Hexagonal Sr4PtAu3As4 from first principles

This crystal was derived from SrPtAs (P63/mmc) by replacing 75% of the Pt by Au in an ordered pattern.

Method
PBE: plane-wave DFT, gave the structure
MACE-MPA-0: machine-learned potential, relaxed for itself

Computing times, on virtual CPUs of a shared Intel Xeon (Granite Rapids) server
Method | k-points | One run
PBE | 4×4×3 | 34 s on 2 CPUs
MACE-MPA-0 | n/a | under 1 s on 1 CPU
One run is the wall time to compute the 24-atom cell from scratch, at fixed geometry with those k-points, plus any analysis of its bands, orbitals and charges, which differs between methods.

The density of states is a broadened average over interpolated bands, and can be 20% or more from the value at the Fermi level itself. In a related crystal, the density of states within 0.4 eV of E_F still moved on a denser k-mesh.

Properties
Property | Method and value
Formation energy (eV/atom) | PBE gives −0.965, MACE-MPA-0 gives −0.955
Volume per atom (Å³) | PBE gives 25.15, MACE-MPA-0 gives 24.95
Bulk modulus (GPa) | MACE-MPA-0 gives 60
Density of states within 0.4 eV of E_F (states/eV per atom) | PBE gives 0.18

It has no band gap in PBE.

Stability
At 0 K, MACE-MPA-0 finds no imaginary vibration at the zone centre. Its PBE energy of mixing from SrPtAs and SrAuAs in the P63/mmc structure is −9 meV/atom.

Structure
The crystal is hexagonal (P63/mmc). Its primitive cell in POSCAR format:
Sr4PtAu3As4
1.0
7.7071 0 4.4497
-7.7071 0 4.4497
0 -8.7999 0
As Sr Pt Au
8 8 2 6
Direct
0.1667 0.3333 0.25
0.1573 0.8286 0.25
0.6714 0.3427 0.25
0.6714 0.8286 0.25
0.3286 0.1714 0.75
0.3286 0.6573 0.75
0.8427 0.1714 0.75
0.8333 0.6667 0.75
0 0 0.5
0 0.5 0.5
0.5 0 0.5
0.5 0.5 0.5
0 0 0
0 0.5 0
0.5 0 0
0.5 0.5 0
0.1667 0.3333 0.75
0.8333 0.6667 0.25
0.17 0.835 0.75
0.665 0.33 0.75
0.665 0.835 0.75
0.335 0.165 0.25
0.335 0.67 0.25
0.83 0.165 0.25